Relaxed structures: La3Zn

In La3Zn, every Zn atom was replaced by Mg or Al. Each began in the structure of La3Zn, and the atoms and the lattice relaxed within its symmetry.

La3Zn (Pm-3m), unstable to distortion according to a learned potential, relaxed in PBEsol (VASP):
{"group": "Pm-3m", "cell": {"a": 4.85}, "sites": [["La", "3c", 0, 0.5, 0.5], ["Zn", "1a", 0, 0, 0]]}

La3Zn (Pm-3m), unstable to distortion according to a learned potential, relaxed in optB88-vdW (CP2K):
{"group": "Pm-3m", "cell": {"a": 5.02}, "sites": [["La", "3c", 0, 0.5, 0.5], ["Zn", "1a", 0, 0, 0]]}

La3Mg (Pm-3m), relaxed in optB88-vdW (CP2K):
{"group": "Pm-3m", "cell": {"a": 5.176}, "sites": [["La", "3c", 0, 0.5, 0.5], ["Mg", "1a", 0, 0, 0]]}

La3Al (Pm-3m), relaxed in optB88-vdW (CP2K):
{"group": "Pm-3m", "cell": {"a": 5.038}, "sites": [["Al", "1a", 0, 0, 0], ["La", "3c", 0, 0.5, 0.5]]}

La3Al (Pm-3m), held on the lattice of La3Zn, relaxed in PBEsol (VASP):
{"group": "Pm-3m", "cell": {"a": 4.85}, "sites": [["Al", "1a", 0, 0, 0], ["La", "3c", 0, 0.5, 0.5]]}

La3Al (Pm-3m), held on the lattice of La3Zn, relaxed in optB88-vdW (CP2K):
{"group": "Pm-3m", "cell": {"a": 5.02}, "sites": [["Al", "1a", 0, 0, 0], ["La", "3c", 0, 0.5, 0.5]]}
